Crystal record: Mg4LaNi (P-62m)

The starting structure is that of Mg4LaCu (P-62m), with Cu replaced by Ni.

VASP relaxed the atoms and the lattice in PBE, with PBE PAW potentials (Mg, Ni_pv, La), a 520 eV cutoff, Gaussian smearing of 0.1 eV and 3×3×6 k-points along the computed cell's own vectors. The spins are collinear and spin–orbit coupling is left out, so no moment has an orbital part. An atom's moment is the part within a sphere round it, so the atoms' moments needn't add up to the cell's.

Computing times, on virtual CPUs of a shared Intel Xeon server
Method | k-points | Work | Runs | Total CPU time
PBE (VASP) | 3×3×6 | 1 cell of 18 atoms, relaxed | 5 | 2.2 h
A total includes any relaxation, mostly from another method's geometry, and further runs for band edges, spin states, other properties or references, whose cells and meshes can differ.

The PBE formation energy is against the pure elements, each relaxed by the same method, and has no fitted corrections. In a test on known compounds, such values lay typically 0.05 eV per atom from measured enthalpies, and over 0.18 in one case of ten. It doesn't show whether the crystal is stable against other compounds.

The crystal is hexagonal (P-62m). Its 18-atom cell in JSON:
{"lattice_angstrom": [[10.3436, 0.0, 0.0], [-5.1718, 8.9578, 0.0], [0.0, 0.0, 4.3976]], "species": ["Mg", "Mg", "Mg", "Mg", "Mg", "Mg", "Mg", "Mg", "Mg", "Mg", "Mg", "Mg", "Ni", "Ni", "Ni", "La", "La", "La"], "fractional": [[0.5175, 0.8103, 0.5], [0.2928, 0.4825, 0.5], [0.4825, 0.2928, 0.5], [0.7072, 0.1897, 0.5], [0.8373, 0.8373, 0.5], [0.0, 0.1627, 0.5], [0.1627, 0.0, 0.5], [0.1897, 0.7072, 0.5], [0.0, 0.7507, 0.0], [0.8103, 0.5175, 0.5], [0.2493, 0.2493, 0.0], [0.7507, 0.0, 0.0], [0.0, 0.0, 0.0], [0.6667, 0.3333, 0.0], [0.3333, 0.6667, 0.0], [0.0, 0.4131, 0.0], [0.4131, 0.0, 0.0], [0.5869, 0.5869, 0.0]]}

Spin moments in μB, in the same order of atoms:
PBE: 0.00 0.00 0.00 0.00 0.00 0.00 0.00 0.00 0.00 0.00 0.00 0.00 0.00 0.00 0.00 0.00 0.00 0.00

Property | Method and value
Net spin moment of the 18-atom cell | PBE gives 0.01 μB
Formation energy | PBE gives −0.149 eV/atom
Volume | PBE gives 22.64 Å³ per atom

In PBE the state given has no atom with a moment of 0.1 μB or more, and no gap or one of under 0.1 eV. Its spins started with sizes of 1.5 μB on Ni. The crystal was first relaxed from a start with parallel spins, and one other pattern of signs was then tried at that geometry. That ended with much the same moments as the first. An order that wasn't tried may lie lower. The relaxation kept the symmetry of the atoms and their starting spins. Any distortions of under 0.02 Å were then averaged out.